Relaxed structures: In4Ga2P3Sb3

Biaxial strain was applied to In4Ga2P3Sb3 in the (001) plane. Positive strain is tensile. Indices refer to the conventional cell of the ordered crystal (Cm). The atoms and the rest of the lattice relaxed, so that the only stress is the imposed one.

In4Ga2P3Sb3 (Cm), relaxed in LAK (VASP):
{"group": "Cm", "cell": {"a": 14.4, "b": 4.368, "c": 12.435, "beta": 115.02}, "sites": [["Ga", "2a", 0.0024, 0, 0.4802], ["Ga", "2a", 0.1777, 0.5, 0.3514], ["In", "2a", 0.1759, 0.5, 0.8239], ["In", "2a", 0.3234, 0, 0.6557], ["In", "2a", 0.3308, 0, 0.1978], ["In", "2a", 0.486, 0.5, 0.9884], ["P", "2a", 0.1608, 0, 0.4489], ["P", "2a", 0.3322, 0.5, 0.3148], ["P", "2a", 0.3337, 0.5, 0.7786], ["Sb", "2a", 0.0004, 0.5, 0.6038], ["Sb", "2a", 0.0047, 0.5, 0.1431], ["Sb", "2a", 0.1719, 0, 0.9634]]}

In4Ga2P3Sb3 (Cm), relaxed in LDA (SIESTA):
{"group": "Cm", "cell": {"a": 13.995, "b": 4.253, "c": 12.078, "beta": 114.91}, "sites": [["Ga", "2a", 0.3215, 0, 0.6471], ["Ga", "2a", 0.4978, 0.5, 0.5199], ["In", "2a", 0.0142, 0, 0.0106], ["In", "2a", 0.1687, 0.5, 0.8032], ["In", "2a", 0.1779, 0.5, 0.3454], ["In", "2a", 0.3245, 0, 0.176], ["P", "2a", 0.1658, 0, 0.2215], ["P", "2a", 0.1676, 0, 0.686], ["P", "2a", 0.3397, 0.5, 0.5524], ["Sb", "2a", 0.0002, 0.5, 0.3959], ["Sb", "2a", 0.3282, 0.5, 0.0361], ["Sb", "2a", 0.4939, 0, 0.8559]]}

In4Ga2P3Sb3 (Cm), -1.6% biaxial strain in the (001) plane, relaxed in PBEsol (VASP):
{"group": "Cm", "cell": {"a": 13.853, "b": 4.21, "c": 12.307, "beta": 114.69}, "sites": [["Ga", "2a", 0.3216, 0, 0.6468], ["Ga", "2a", 0.4982, 0.5, 0.5207], ["In", "2a", 0.0153, 0, 0.0115], ["In", "2a", 0.1689, 0.5, 0.8032], ["In", "2a", 0.1791, 0.5, 0.3457], ["In", "2a", 0.3259, 0, 0.177], ["P", "2a", 0.1651, 0, 0.2211], ["P", "2a", 0.1673, 0, 0.6854], ["P", "2a", 0.3394, 0.5, 0.5521], ["Sb", "2a", 0.0001, 0.5, 0.3962], ["Sb", "2a", 0.3265, 0.5, 0.035], ["Sb", "2a", 0.4925, 0, 0.8553]]}

In4Ga2P3Sb3 (Cm), -1.6% biaxial strain in the (001) plane, relaxed in LAK (VASP):
{"group": "Cm", "cell": {"a": 14.17, "b": 4.299, "c": 12.564, "beta": 114.82}, "sites": [["Ga", "2a", 0.0011, 0, 0.4783], ["Ga", "2a", 0.1773, 0.5, 0.3525], ["In", "2a", 0.1749, 0.5, 0.822], ["In", "2a", 0.3234, 0, 0.6559], ["In", "2a", 0.3299, 0, 0.1971], ["In", "2a", 0.4864, 0.5, 0.9898], ["P", "2a", 0.161, 0, 0.4496], ["P", "2a", 0.3315, 0.5, 0.3143], ["P", "2a", 0.3356, 0.5, 0.7798], ["Sb", "2a", 0.0003, 0.5, 0.6028], ["Sb", "2a", 0.0057, 0.5, 0.1446], ["Sb", "2a", 0.1731, 0, 0.9634]]}

In4Ga2P3Sb3 (Cm), -1.6% biaxial strain in the (001) plane, relaxed in LDA (SIESTA):
{"group": "Cm", "cell": {"a": 13.771, "b": 4.185, "c": 12.225, "beta": 114.68}, "sites": [["Ga", "2a", 0.3217, 0, 0.647], ["Ga", "2a", 0.4983, 0.5, 0.5203], ["In", "2a", 0.0152, 0, 0.0112], ["In", "2a", 0.1688, 0.5, 0.8037], ["In", "2a", 0.1789, 0.5, 0.3456], ["In", "2a", 0.3261, 0, 0.1768], ["P", "2a", 0.1651, 0, 0.221], ["P", "2a", 0.1673, 0, 0.686], ["P", "2a", 0.3392, 0.5, 0.5519], ["Sb", "2a", 0.0001, 0.5, 0.3958], ["Sb", "2a", 0.3267, 0.5, 0.0351], ["Sb", "2a", 0.4925, 0, 0.8555]]}

In4Ga2P3Sb3 (Cm), -0.8% biaxial strain in the (001) plane, relaxed in PBEsol (VASP):
{"group": "Cm", "cell": {"a": 13.966, "b": 4.244, "c": 12.233, "beta": 114.8}, "sites": [["Ga", "2a", 0.3214, 0, 0.6469], ["Ga", "2a", 0.4979, 0.5, 0.5205], ["In", "2a", 0.0148, 0, 0.0111], ["In", "2a", 0.1689, 0.5, 0.8029], ["In", "2a", 0.1786, 0.5, 0.3456], ["In", "2a", 0.3251, 0, 0.1766], ["P", "2a", 0.1654, 0, 0.2214], ["P", "2a", 0.1675, 0, 0.6854], ["P", "2a", 0.3397, 0.5, 0.5523], ["Sb", "2a", 0.0002, 0.5, 0.3963], ["Sb", "2a", 0.3273, 0.5, 0.0355], ["Sb", "2a", 0.4932, 0, 0.8554]]}

In4Ga2P3Sb3 (Cm), -0.8% biaxial strain in the (001) plane, relaxed in LAK (VASP):
{"group": "Cm", "cell": {"a": 14.285, "b": 4.334, "c": 12.5, "beta": 114.9}, "sites": [["Ga", "2a", 0.3224, 0, 0.6481], ["Ga", "2a", 0.4978, 0.5, 0.5204], ["In", "2a", 0.0141, 0, 0.0115], ["In", "2a", 0.1694, 0.5, 0.8022], ["In", "2a", 0.177, 0.5, 0.3443], ["In", "2a", 0.3246, 0, 0.1769], ["P", "2a", 0.1657, 0, 0.2211], ["P", "2a", 0.1678, 0, 0.6851], ["P", "2a", 0.3391, 0.5, 0.551], ["Sb", "2a", 0.3274, 0.5, 0.0364], ["Sb", "2a", 0.4948, 0, 0.8565], ["Sb", "2a", 0.4997, 0, 0.3965]]}

In4Ga2P3Sb3 (Cm), -0.8% biaxial strain in the (001) plane, relaxed in LDA (SIESTA):
{"group": "Cm", "cell": {"a": 13.883, "b": 4.219, "c": 12.152, "beta": 114.8}, "sites": [["Ga", "2a", 0.3216, 0, 0.6471], ["Ga", "2a", 0.498, 0.5, 0.5201], ["In", "2a", 0.0147, 0, 0.0109], ["In", "2a", 0.1687, 0.5, 0.8035], ["In", "2a", 0.1784, 0.5, 0.3455], ["In", "2a", 0.3253, 0, 0.1764], ["P", "2a", 0.1655, 0, 0.2213], ["P", "2a", 0.1675, 0, 0.686], ["P", "2a", 0.3395, 0.5, 0.5521], ["Sb", "2a", 0.0002, 0.5, 0.3958], ["Sb", "2a", 0.3275, 0.5, 0.0356], ["Sb", "2a", 0.4932, 0, 0.8557]]}

In4Ga2P3Sb3 (Cm), +0.8% biaxial strain in the (001) plane, relaxed in PBEsol (VASP):
{"group": "Cm", "cell": {"a": 14.191, "b": 4.312, "c": 12.084, "beta": 115.01}, "sites": [["Ga", "2a", 0.3213, 0, 0.6472], ["Ga", "2a", 0.4974, 0.5, 0.52], ["In", "2a", 0.0139, 0, 0.0107], ["In", "2a", 0.1687, 0.5, 0.8022], ["In", "2a", 0.1778, 0.5, 0.3456], ["In", "2a", 0.3236, 0, 0.1758], ["P", "2a", 0.166, 0, 0.222], ["P", "2a", 0.1677, 0, 0.6852], ["P", "2a", 0.3402, 0.5, 0.5529], ["Sb", "2a", 0.0002, 0.5, 0.3963], ["Sb", "2a", 0.3286, 0.5, 0.0365], ["Sb", "2a", 0.4946, 0, 0.8559]]}

In4Ga2P3Sb3 (Cm), +0.8% biaxial strain in the (001) plane, relaxed in LAK (VASP):
{"group": "Cm", "cell": {"a": 14.515, "b": 4.404, "c": 12.371, "beta": 115.13}, "sites": [["Ga", "2a", 0.3218, 0, 0.6488], ["Ga", "2a", 0.4971, 0.5, 0.5194], ["In", "2a", 0.014, 0, 0.0112], ["In", "2a", 0.1693, 0.5, 0.8025], ["In", "2a", 0.1764, 0.5, 0.3443], ["In", "2a", 0.3235, 0, 0.1755], ["P", "2a", 0.1667, 0, 0.2215], ["P", "2a", 0.1676, 0, 0.6853], ["P", "2a", 0.3392, 0.5, 0.5514], ["Sb", "2a", 0.3291, 0.5, 0.0372], ["Sb", "2a", 0.4957, 0, 0.8569], ["Sb", "2a", 0.4996, 0, 0.3961]]}

In4Ga2P3Sb3 (Cm), +0.8% biaxial strain in the (001) plane, relaxed in LDA (SIESTA):
{"group": "Cm", "cell": {"a": 14.107, "b": 4.287, "c": 12.005, "beta": 115.01}, "sites": [["Ga", "2a", 0.3214, 0, 0.6472], ["Ga", "2a", 0.4976, 0.5, 0.5197], ["In", "2a", 0.0138, 0, 0.0103], ["In", "2a", 0.1686, 0.5, 0.803], ["In", "2a", 0.1774, 0.5, 0.3453], ["In", "2a", 0.3238, 0, 0.1756], ["P", "2a", 0.1661, 0, 0.2218], ["P", "2a", 0.1678, 0, 0.686], ["P", "2a", 0.34, 0.5, 0.5526], ["Sb", "2a", 0.0003, 0.5, 0.3959], ["Sb", "2a", 0.3289, 0.5, 0.0367], ["Sb", "2a", 0.4945, 0, 0.856]]}

In4Ga2P3Sb3 (Cm), +1.6% biaxial strain in the (001) plane, relaxed in PBEsol (VASP):
{"group": "Cm", "cell": {"a": 14.304, "b": 4.347, "c": 12.009, "beta": 115.1}, "sites": [["Ga", "2a", 0.0029, 0, 0.4803], ["Ga", "2a", 0.1788, 0.5, 0.3526], ["In", "2a", 0.1772, 0.5, 0.8247], ["In", "2a", 0.3226, 0, 0.6543], ["In", "2a", 0.3313, 0, 0.1982], ["In", "2a", 0.4865, 0.5, 0.9895], ["P", "2a", 0.1596, 0, 0.4469], ["P", "2a", 0.3322, 0.5, 0.315], ["P", "2a", 0.3337, 0.5, 0.7777], ["Sb", "2a", 0.0048, 0.5, 0.1439], ["Sb", "2a", 0.1708, 0, 0.9631], ["Sb", "2a", 0.4998, 0, 0.6038]]}

In4Ga2P3Sb3 (Cm), +1.6% biaxial strain in the (001) plane, relaxed in LAK (VASP):
{"group": "Cm", "cell": {"a": 14.63, "b": 4.439, "c": 12.305, "beta": 115.23}, "sites": [["Ga", "2a", 0.0032, 0, 0.4809], ["Ga", "2a", 0.1787, 0.5, 0.3511], ["In", "2a", 0.177, 0.5, 0.8251], ["In", "2a", 0.3233, 0, 0.6555], ["In", "2a", 0.331, 0, 0.1975], ["In", "2a", 0.4862, 0.5, 0.9891], ["P", "2a", 0.1606, 0, 0.4483], ["P", "2a", 0.3326, 0.5, 0.3146], ["P", "2a", 0.3328, 0.5, 0.7783], ["Sb", "2a", 0.0003, 0.5, 0.604], ["Sb", "2a", 0.0041, 0.5, 0.143], ["Sb", "2a", 0.1702, 0, 0.9625]]}

In4Ga2P3Sb3 (Cm), +1.6% biaxial strain in the (001) plane, relaxed in LDA (SIESTA):
{"group": "Cm", "cell": {"a": 14.219, "b": 4.321, "c": 11.931, "beta": 115.11}, "sites": [["Ga", "2a", 0.0027, 0, 0.4805], ["Ga", "2a", 0.1787, 0.5, 0.3527], ["In", "2a", 0.1769, 0.5, 0.8248], ["In", "2a", 0.323, 0, 0.6547], ["In", "2a", 0.3315, 0, 0.1973], ["In", "2a", 0.4867, 0.5, 0.99], ["P", "2a", 0.1598, 0, 0.4472], ["P", "2a", 0.3321, 0.5, 0.3141], ["P", "2a", 0.3336, 0.5, 0.778], ["Sb", "2a", 0.0049, 0.5, 0.1438], ["Sb", "2a", 0.1704, 0, 0.9628], ["Sb", "2a", 0.4997, 0, 0.6041]]}

In4Ga2P3Sb3 (Cm), +1.6% biaxial strain in the (001) plane, other dimensions held, relaxed in PBEsol (VASP):
{"group": "Cm", "cell": {"a": 14.303, "b": 4.347, "c": 12.193, "beta": 115.26}, "sites": [["Ga", "2a", 0.0025, 0, 0.4802], ["Ga", "2a", 0.1786, 0.5, 0.3525], ["In", "2a", 0.1765, 0.5, 0.8243], ["In", "2a", 0.3225, 0, 0.6551], ["In", "2a", 0.3313, 0, 0.1975], ["In", "2a", 0.4867, 0.5, 0.9897], ["P", "2a", 0.1599, 0, 0.4476], ["P", "2a", 0.3322, 0.5, 0.3143], ["P", "2a", 0.3338, 0.5, 0.7785], ["Sb", "2a", 0.005, 0.5, 0.1436], ["Sb", "2a", 0.1712, 0, 0.9629], ["Sb", "2a", 0.4996, 0, 0.6036]]}

In4Ga2P3Sb3 (Cm), +1.6% biaxial strain in the (001) plane, other dimensions held, relaxed in LAK (VASP):
{"group": "Cm", "cell": {"a": 14.63, "b": 4.439, "c": 12.47, "beta": 115.37}, "sites": [["Ga", "2a", 0.0031, 0, 0.4807], ["Ga", "2a", 0.1788, 0.5, 0.3512], ["In", "2a", 0.1764, 0.5, 0.8245], ["In", "2a", 0.3234, 0, 0.6564], ["In", "2a", 0.3308, 0, 0.197], ["In", "2a", 0.4863, 0.5, 0.9894], ["P", "2a", 0.161, 0, 0.4489], ["P", "2a", 0.3326, 0.5, 0.3141], ["P", "2a", 0.333, 0.5, 0.779], ["Sb", "2a", 0, 0.5, 0.6036], ["Sb", "2a", 0.0042, 0.5, 0.1429], ["Sb", "2a", 0.1704, 0, 0.9622]]}

In4Ga2P3Sb3 (Cm), +1.6% biaxial strain in the (001) plane, other dimensions held, relaxed in LDA (SIESTA):
{"group": "Cm", "cell": {"a": 14.219, "b": 4.321, "c": 12.113, "beta": 115.26}, "sites": [["Ga", "2a", 0.0024, 0, 0.4806], ["Ga", "2a", 0.1786, 0.5, 0.3525], ["In", "2a", 0.1762, 0.5, 0.8245], ["In", "2a", 0.3229, 0, 0.6553], ["In", "2a", 0.3315, 0, 0.1967], ["In", "2a", 0.4868, 0.5, 0.99], ["P", "2a", 0.1602, 0, 0.4479], ["P", "2a", 0.3322, 0.5, 0.3135], ["P", "2a", 0.3337, 0.5, 0.7787], ["Sb", "2a", 0.0051, 0.5, 0.1435], ["Sb", "2a", 0.1709, 0, 0.9627], ["Sb", "2a", 0.4995, 0, 0.604]]}
